Relaxed structures: GaIn4AsSb4

A uniaxial stress strained GaIn4AsSb4 along [0001]. Positive strain is tensile. Indices refer to the conventional cell of the ordered crystal (R3m). The atoms and the rest of the lattice relaxed, so that the only stress is the imposed one.

GaIn4AsSb4 (R3m), +0.5% uniaxial strain along [0001], relaxed in r2SCAN (VASP):
{"group": "R3m", "cell": {"a": 4.52, "c": 55.737}, "sites": [["As", "3a", 0, 0, 0.8524], ["Ga", "3a", 0, 0, 0.1975], ["In", "3a", 0, 0, 0.4022], ["In", "3a", 0, 0, 0.597], ["In", "3a", 0, 0, 0.8047], ["In", "3a", 0, 0, 0.9996], ["Sb", "3a", 0, 0, 0.0504], ["Sb", "3a", 0, 0, 0.2454], ["Sb", "3a", 0, 0, 0.4529], ["Sb", "3a", 0, 0, 0.6479]]}

GaIn4AsSb4 (R3m), +0.5% uniaxial strain along [0001], relaxed in PBEsol (VASP):
{"group": "R3m", "cell": {"a": 4.496, "c": 55.449}, "sites": [["As", "3a", 0, 0, 0.1474], ["Ga", "3a", 0, 0, 0.8027], ["In", "3a", 0, 0, 0.0004], ["In", "3a", 0, 0, 0.1952], ["In", "3a", 0, 0, 0.403], ["In", "3a", 0, 0, 0.5978], ["Sb", "3a", 0, 0, 0.3522], ["Sb", "3a", 0, 0, 0.5471], ["Sb", "3a", 0, 0, 0.7546], ["Sb", "3a", 0, 0, 0.9496]]}

GaIn4AsSb4 (R3m), +1% uniaxial strain along [0001], relaxed in r2SCAN (VASP):
{"group": "R3m", "cell": {"a": 4.515, "c": 56.014}, "sites": [["As", "3a", 0, 0, 0.8523], ["Ga", "3a", 0, 0, 0.1976], ["In", "3a", 0, 0, 0.4023], ["In", "3a", 0, 0, 0.597], ["In", "3a", 0, 0, 0.8048], ["In", "3a", 0, 0, 0.9996], ["Sb", "3a", 0, 0, 0.0503], ["Sb", "3a", 0, 0, 0.2454], ["Sb", "3a", 0, 0, 0.4529], ["Sb", "3a", 0, 0, 0.6478]]}

GaIn4AsSb4 (R3m), +1% uniaxial strain along [0001], relaxed in PBEsol (VASP):
{"group": "R3m", "cell": {"a": 4.491, "c": 55.725}, "sites": [["As", "3a", 0, 0, 0.1475], ["Ga", "3a", 0, 0, 0.8026], ["In", "3a", 0, 0, 0.0003], ["In", "3a", 0, 0, 0.1951], ["In", "3a", 0, 0, 0.403], ["In", "3a", 0, 0, 0.5977], ["Sb", "3a", 0, 0, 0.3522], ["Sb", "3a", 0, 0, 0.5471], ["Sb", "3a", 0, 0, 0.7547], ["Sb", "3a", 0, 0, 0.9497]]}

GaIn4AsSb4 (R3m), +1.5% uniaxial strain along [0001], relaxed in r2SCAN (VASP):
{"group": "R3m", "cell": {"a": 4.51, "c": 56.291}, "sites": [["As", "3a", 0, 0, 0.1478], ["Ga", "3a", 0, 0, 0.8024], ["In", "3a", 0, 0, 0.0003], ["In", "3a", 0, 0, 0.1952], ["In", "3a", 0, 0, 0.4029], ["In", "3a", 0, 0, 0.5977], ["Sb", "3a", 0, 0, 0.3523], ["Sb", "3a", 0, 0, 0.5472], ["Sb", "3a", 0, 0, 0.7547], ["Sb", "3a", 0, 0, 0.9497]]}

GaIn4AsSb4 (R3m), +1.5% uniaxial strain along [0001], relaxed in PBEsol (VASP):
{"group": "R3m", "cell": {"a": 4.485, "c": 56.001}, "sites": [["As", "3a", 0, 0, 0.8524], ["Ga", "3a", 0, 0, 0.1974], ["In", "3a", 0, 0, 0.4024], ["In", "3a", 0, 0, 0.5971], ["In", "3a", 0, 0, 0.8049], ["In", "3a", 0, 0, 0.9997], ["Sb", "3a", 0, 0, 0.0503], ["Sb", "3a", 0, 0, 0.2453], ["Sb", "3a", 0, 0, 0.4528], ["Sb", "3a", 0, 0, 0.6477]]}

GaIn4AsSb4 (R3m), +1.5% uniaxial strain along [0001], other dimensions held, relaxed in r2SCAN (VASP):
{"group": "R3m", "cell": {"a": 4.525, "c": 56.291}, "sites": [["As", "3a", 0, 0, 0.1478], ["Ga", "3a", 0, 0, 0.8024], ["In", "3a", 0, 0, 0.0003], ["In", "3a", 0, 0, 0.1952], ["In", "3a", 0, 0, 0.4029], ["In", "3a", 0, 0, 0.5977], ["Sb", "3a", 0, 0, 0.3522], ["Sb", "3a", 0, 0, 0.5472], ["Sb", "3a", 0, 0, 0.7546], ["Sb", "3a", 0, 0, 0.9497]]}

GaIn4AsSb4 (R3m), +1.5% uniaxial strain along [0001], other dimensions held, relaxed in PBEsol (VASP):
{"group": "R3m", "cell": {"a": 4.502, "c": 56.001}, "sites": [["As", "3a", 0, 0, 0.1476], ["Ga", "3a", 0, 0, 0.8026], ["In", "3a", 0, 0, 0.0003], ["In", "3a", 0, 0, 0.1951], ["In", "3a", 0, 0, 0.4029], ["In", "3a", 0, 0, 0.5977], ["Sb", "3a", 0, 0, 0.3522], ["Sb", "3a", 0, 0, 0.5472], ["Sb", "3a", 0, 0, 0.7547], ["Sb", "3a", 0, 0, 0.9497]]}
